Relaxed structures: CsCr5S8

One point defect at a time was put into CsCr5S8: Cr vacancy (site 3 of 3); He interstitial. The perfect cell has 28 atoms. Its lattice was held, and the atoms relaxed.

A neutral Cr vacancy (site 3 of 3) in CsCr5S8 (C2/m), 28-atom cell, spin-polarized, not the ground state, relaxed in r2SCAN:
27
Lattice="0 7.0306 0 -2.2622 0 8.5636 9.045 -1.7576 -0.0389" pbc="T T T"
Cs 9.022 1.765 -0.015
S 5.897 3.519 0.092
S 6.004 -0.001 0.326
Cr 4.937 1.733 1.334
Cr 4.937 5.3 1.336
S 3.96 3.515 2.84
S 3.909 0 2.905
S 0.829 1.728 2.907
S 0.845 5.294 2.897
S 6.846 1.755 2.971
S 6.836 5.273 2.968
Cr 1.854 3.509 4.066
Cr 1.777 -0.003 4.244
Cr 7.89 -0.021 4.239
Cr 7.918 3.539 4.224
Cr 4.954 1.77 4.42
Cr 4.943 5.26 4.426
S -0.148 0.004 5.544
S 2.827 1.82 5.536
S -0.069 3.517 5.528
S 2.823 5.204 5.538
S 5.9 0.001 5.63
S 5.941 3.514 5.627
Cr 1.814 3.516 7.158
Cs -2.119 0.002 8.523
S 0.937 1.847 8.458
S 0.937 5.186 8.457

A neutral Cr vacancy (site 3 of 3) in CsCr5S8 (C2/m), 28-atom cell, spin-polarized, not the ground state, relaxed in PBEsol:
27
Lattice="0 6.9311 0 -2.203 0 8.3651 8.8972 -1.7328 -0.0146" pbc="T T T"
Cs 0.01 3.469 0.031
S 5.793 3.47 0.08
S 5.955 0.001 0.323
Cr 4.871 1.689 1.291
Cr 4.862 5.252 1.283
S 0.826 1.7 2.844
S 3.911 3.468 2.789
S 0.853 5.204 2.825
S 3.852 -0.003 2.851
S 6.759 1.748 2.923
S 6.754 5.192 2.895
Cr 1.843 3.453 3.989
Cr 1.738 -0.017 4.152
Cr 7.759 -0.032 4.177
Cr -1.091 5.249 4.171
Cr 4.883 1.757 4.326
Cr 4.886 5.186 4.338
S 2.789 1.775 5.418
S -0.072 3.469 5.412
S 2.79 5.135 5.415
S -0.143 0.016 5.466
S 5.801 0.008 5.527
S 5.845 3.465 5.527
Cr 1.765 3.46 6.993
Cs -2.08 0.001 8.341
S 0.935 1.806 8.284
S 0.933 5.124 8.277

A neutral He interstitial in CsCr5S8 (C2/m), 28-atom cell, spin-polarized, not the ground state, relaxed in r2SCAN:
29
Lattice="0 7.0306 0 -2.2622 0 8.5636 9.045 -1.7576 -0.0389" pbc="T T T"
S 5.828 0.034 0.074
S 5.833 3.494 0.073
Cr 4.905 1.766 1.349
Cr 4.934 5.277 1.332
S 0.806 1.771 2.814
S 0.801 5.271 2.813
S 3.915 0.003 2.856
S 6.827 1.764 2.913
S 3.917 3.525 2.86
S 6.835 5.279 2.908
Cr 1.777 0.005 4.017
Cr 1.778 3.522 4.022
Cr 7.89 0.008 4.169
Cr 7.889 3.519 4.169
Cr 4.954 1.764 4.376
Cr 4.953 5.279 4.362
S -0.101 0.007 5.471
S 2.809 1.762 5.548
S -0.103 3.521 5.476
S 2.786 5.281 5.513
S 5.947 0.01 5.563
S 5.946 3.518 5.564
Cr 1.796 0.009 7.07
Cr 1.799 3.519 7.066
He 4.748 5.281 7.226
S 0.873 1.774 8.35
S 0.886 5.27 8.352
Cs 6.678 1.762 8.457
Cs -2.038 0.003 8.559

A neutral He interstitial in CsCr5S8 (C2/m), 28-atom cell, spin-polarized, not the ground state, relaxed in PBEsol:
29
Lattice="0 6.9311 0 -2.203 0 8.3651 8.8972 -1.7328 -0.0146" pbc="T T T"
S 5.734 0.037 0.079
S 5.739 3.441 0.077
Cr 4.836 1.741 1.343
Cr 4.867 5.203 1.322
S 0.814 1.746 2.741
S 0.81 5.196 2.741
S 3.859 0.002 2.797
S 6.736 1.739 2.847
S 3.86 3.476 2.801
S 6.745 5.204 2.841
Cr 1.763 0.005 3.927
Cr 1.764 3.472 3.934
Cr 7.774 0.008 4.091
Cr 7.773 3.469 4.091
Cr 4.879 1.739 4.295
Cr 4.88 5.205 4.278
S -0.099 0.007 5.362
S 2.777 1.736 5.438
S -0.102 3.471 5.369
S 2.754 5.207 5.403
S 5.857 0.009 5.46
S 5.856 3.469 5.461
Cr 1.772 0.008 6.908
Cr 1.777 3.47 6.903
He 4.683 5.207 7.094
S 0.874 1.751 8.177
S 0.888 5.194 8.18
Cs 6.585 1.736 8.286
Cs -1.969 0.003 8.354
